Relaxed structures: Ac2NOCl

In Ac2NOCl, every Ac atom was replaced by Y, La or Ce. Each began in the structure of Ac2NOCl, and the atoms and the lattice relaxed within its symmetry.

Ac2NOCl (P3m1), relaxed in SG4 (VASP):
{"group": "P3m1", "cell": {"a": 4.188, "c": 7.428}, "sites": [["Ac", "1a", 0, 0, 0.9971], ["Ac", "1b", "1/3", "2/3", 0.3974], ["Cl", "1c", "2/3", "1/3", 0.688], ["N", "1b", "1/3", "2/3", 0.0768], ["O", "1a", 0, 0, 0.3407]]}

Y2NOCl (P3m1), relaxed in r2SCAN (our DFT code):
{"group": "P3m1", "cell": {"a": 3.826, "c": 6.97}, "sites": [["Cl", "1c", "2/3", "1/3", 0.687], ["N", "1b", "1/3", "2/3", 0.0722], ["O", "1a", 0, 0, 0.3466], ["Y", "1a", 0, 0, 0.0073], ["Y", "1b", "1/3", "2/3", 0.3869]]}

La2NOCl (P3m1), relaxed in SG4 (VASP):
{"group": "P3m1", "cell": {"a": 4.035, "c": 7.184}, "sites": [["Cl", "1c", "2/3", "1/3", 0.6899], ["La", "1a", 0, 0, 0.9991], ["La", "1b", "1/3", "2/3", 0.3943], ["N", "1b", "1/3", "2/3", 0.0761], ["O", "1a", 0, 0, 0.3406]]}

La2NOCl (P3m1), relaxed in r2SCAN (our DFT code):
{"group": "P3m1", "cell": {"a": 4.079, "c": 7.304}, "sites": [["Cl", "1c", "2/3", "1/3", 0.6896], ["La", "1a", 0, 0, 0.0001], ["La", "1b", "1/3", "2/3", 0.3925], ["N", "1b", "1/3", "2/3", 0.0769], ["O", "1a", 0, 0, 0.3408]]}

La2NOCl (P3m1), held on the lattice of Ac2NOCl, relaxed in PBEsol (our DFT code):
{"group": "P3m1", "cell": {"a": 4.193, "c": 7.419}, "sites": [["Cl", "1c", "2/3", "1/3", 0.682], ["La", "1a", 0, 0, 0.0121], ["La", "1b", "1/3", "2/3", 0.3892], ["N", "1b", "1/3", "2/3", 0.0825], ["O", "1a", 0, 0, 0.3341]]}

La2NOCl (P3m1), held on the lattice of Ac2NOCl, relaxed in r2SCAN (our DFT code):
{"group": "P3m1", "cell": {"a": 4.232, "c": 7.555}, "sites": [["Cl", "1c", "2/3", "1/3", 0.6826], ["La", "1a", 0, 0, 0.0137], ["La", "1b", "1/3", "2/3", 0.3866], ["N", "1b", "1/3", "2/3", 0.0837], ["O", "1a", 0, 0, 0.3334]]}
